Crystal record: ZrV2P12 (C2/c)

The starting structure is that of TiMn2P12 (C2/c), with Mn replaced by V, and Ti replaced by Zr.

Method
VASP relaxed the atoms and the lattice in PBE, with PBE PAW potentials (P, V_pv, Zr_sv), a 520 eV cutoff, Gaussian smearing of 0.1 eV and 5×5×3 k-points along the computed cell's own vectors. The spins are collinear and spin–orbit coupling is left out, so no moment has an orbital part. An atom's moment is the part within a sphere round it, so the atoms' moments needn't add up to the cell's. In a test, such moments on V to Ni lay typically 0.2 to 0.4 μB from measured ordered moments. In a test, a search of spin orders like the one below ended with antiparallel spins for three in four known antiferromagnets, and with parallel ones for seven in eight ferromagnets.

Computing times, on virtual CPUs of a shared Intel Xeon server
Method | k-points | Work | Runs | Total CPU time
PBE (VASP) | 5×5×3 | 1 cell of 30 atoms, relaxed | 8 | 15 h
A total includes any relaxation, mostly from another method's geometry, and further runs for band edges, spin states, other properties or references, whose cells and meshes can differ.

The PBE formation energy is against the pure elements, each relaxed by the same method, and has no fitted corrections. In a test on known compounds, such values lay typically 0.05 eV per atom from measured enthalpies, and over 0.18 in one case of ten. It doesn't show whether the crystal is stable against other compounds.

Structure
The crystal is monoclinic (C2/c). Its 30-atom cell in JSON:
{"lattice_angstrom": [[8.3298, -3.0312, -0.0253], [8.3298, 3.0312, -0.0253], [-4.7376, 0.0, 9.9846]], "species": ["P", "P", "P", "P", "P", "P", "P", "P", "P", "P", "P", "P", "P", "P", "P", "P", "P", "P", "P", "P", "P", "P", "P", "P", "V", "V", "V", "V", "Zr", "Zr"], "fractional": [[0.9592, 0.5838, 0.9246], [0.4162, 0.0408, 0.5754], [0.0408, 0.4162, 0.0754], [0.5838, 0.9592, 0.4246], [0.2684, 0.6039, 0.8366], [0.3961, 0.7316, 0.6634], [0.3342, 0.9806, 0.2472], [0.0194, 0.6658, 0.2528], [0.6658, 0.0194, 0.7528], [0.9806, 0.3342, 0.7472], [0.9205, 0.0181, 0.07], [0.9819, 0.0795, 0.43], [0.0795, 0.9819, 0.93], [0.0181, 0.9205, 0.57], [0.4498, 0.316, 0.4881], [0.684, 0.5502, 0.0119], [0.5502, 0.684, 0.5119], [0.316, 0.4498, 0.9881], [0.6598, 0.9896, 0.1709], [0.0104, 0.3402, 0.3291], [0.3402, 0.0104, 0.8291], [0.9896, 0.6598, 0.6709], [0.6039, 0.2684, 0.3366], [0.7316, 0.3961, 0.1634], [0.0143, 0.6198, 0.4546], [0.3802, 0.9857, 0.0454], [0.6198, 0.0143, 0.9546], [0.9857, 0.3802, 0.5454], [0.3053, 0.6947, 0.25], [0.6947, 0.3053, 0.75]]}

Spin moments in μB, in the same order of atoms:
PBE: −0.02 0.02 0.02 −0.02 0.00 0.00 0.02 −0.02 −0.02 0.02 −0.01 0.01 0.01 −0.01 −0.01 0.01 0.01 −0.01 0.01 −0.01 −0.01 0.01 0.00 0.00 1.11 −1.10 1.11 −1.10 0.00 0.00

Results
Property | Method and value
Net spin moment of the 30-atom cell | PBE gives 0.00 μB
Formation energy | PBE gives −0.396 eV/atom
Volume | PBE gives 16.78 Å³ per atom

In PBE the state given has antiparallel spins that cancel, and no gap or one of under 0.1 eV. Its spins started with sizes of 2.5 μB on V. The crystal was first relaxed from a start with parallel spins, and two other patterns of signs were then tried at that geometry. The lower lay 40 meV per atom of V below the first state, so it was relaxed in its turn and is the one given. The first had parallel spins, with a net moment of 4.14 μB for this cell. An order that wasn't tried may lie lower. The relaxation kept the symmetry of the atoms and their starting spins. Any distortions of under 0.02 Å were then averaged out.